Relaxed structures: HfTiSi2

In HfTiSi2, one Ti atom in 8 was replaced by V, Mn or Ag. All runs used one cell of 32 atoms, in which the atoms and the lattice relaxed.

V substituting for Ti in HfTiSi2 (Pmc21), 1 in 8, relaxed in PBE:
32
Lattice="0 5.1283 6.7266 0 -5.1426 6.7375 7.425 -5.1355 0.0054" pbc="T T T"
Hf 0 -0.624 1.184
Ti 5.567 -3.219 2.187
Si 5.565 -5.728 3.084
Si 1.856 -0.554 3.064
Si 0.006 -2.038 3.666
Si 3.707 -2.038 3.666
Hf 0 0.623 4.541
Hf 3.713 0.623 4.541
Hf 3.701 -4.522 4.552
Ti 5.567 -1.931 5.546
Ti 5.57 -7.067 5.551
Ti 1.856 -1.919 5.556
Si 5.562 -4.558 6.447
Si 1.856 0.581 6.439
Si 5.576 0.578 6.442
Si 1.856 -4.555 6.462
Si 7.421 -3.106 7.031
Si 3.717 2.029 7.026
Si 0.016 -3.108 7.055
Si 3.697 -3.108 7.055
Hf 3.712 -5.767 7.922
Hf 0 -0.63 7.908
Hf 3.713 -0.63 7.908
V 1.856 -3.219 8.912
Ti 5.57 -3.226 8.919
Ti 1.856 1.914 8.907
Si 5.573 -5.735 9.816
Si 1.856 -0.609 9.799
Si 0.014 -2.057 10.376
Si 3.698 -2.057 10.376
Hf 0.012 0.607 11.278
Ti 1.856 -1.939 12.281

Mn substituting for Ti in HfTiSi2 (Pmc21), 1 in 8, spin-polarized, relaxed in PBE:
32
Lattice="0 5.1314 6.7454 0 -5.1354 6.7484 7.4306 -5.1334 0.0015" pbc="T T T"
Hf 7.43 -5.755 1.191
Ti 5.555 -3.212 2.185
Si 5.568 -5.72 3.092
Si 1.858 -0.573 3.079
Si 0.002 -2.039 3.674
Si 3.713 -2.039 3.674
Hf 3.702 -4.52 4.563
Hf 0.008 0.623 4.556
Hf 3.707 0.623 4.556
Ti 1.858 -1.91 5.546
Ti 5.576 -7.047 5.555
Ti 5.57 -1.913 5.553
Si 1.858 -4.564 6.466
Si 5.569 -4.542 6.459
Si 1.858 0.585 6.458
Si 5.577 0.591 6.457
Si 7.43 -3.095 7.04
Si 3.716 2.039 7.039
Si 0.016 -3.105 7.074
Si 3.699 -3.105 7.074
Hf 3.716 -5.758 7.938
Hf 7.428 -5.758 7.929
Hf 3.718 -0.624 7.927
Mn 1.858 -3.226 8.928
Ti 5.591 -3.214 8.932
Ti 1.858 1.929 8.936
Si 5.578 -5.722 9.839
Si 1.858 -0.59 9.815
Si 0.017 -2.057 10.384
Si 3.699 -2.057 10.384
Hf 0.013 0.612 11.308
Ti 1.858 -1.922 12.315

Ag substituting for Ti in HfTiSi2 (Pmc21), 1 in 8, relaxed in PBE:
32
Lattice="0 5.1714 6.8247 0 -5.1339 6.7962 7.4356 -5.1526 -0.0142" pbc="T T T"
Hf 0.004 -0.63 1.186
Ti 5.583 -3.2 2.176
Si 5.589 -5.698 3.092
Si 1.859 -0.681 3.148
Si 7.408 -7.193 3.685
Si 3.745 -2.04 3.699
Hf 3.726 -4.514 4.586
Hf 0.016 0.64 4.618
Hf 3.702 0.64 4.618
Ti 5.577 -7.027 5.587
Ti 1.859 -1.897 5.558
Ti 5.576 -1.874 5.601
Si 1.859 -4.598 6.458
Si 5.586 -4.536 6.506
Si 1.859 0.595 6.531
Si 5.568 0.616 6.521
Si 7.428 -8.253 7.05
Si 3.726 -3.1 7.064
Si 0.006 2.064 7.116
Si 3.712 2.064 7.116
Hf 3.714 -5.763 7.982
Hf 7.429 -5.769 7.996
Hf 3.724 -0.617 8.01
Ti 5.57 -3.181 8.986
Ti 1.859 1.967 9.039
Ag 1.859 -3.305 9.1
Si 5.564 -5.679 9.902
Si 1.859 -0.508 9.912
Si 7.406 -7.14 10.505
Si 3.747 -1.987 10.52
Hf 7.428 -4.495 11.397
Ti 1.859 -1.897 12.425
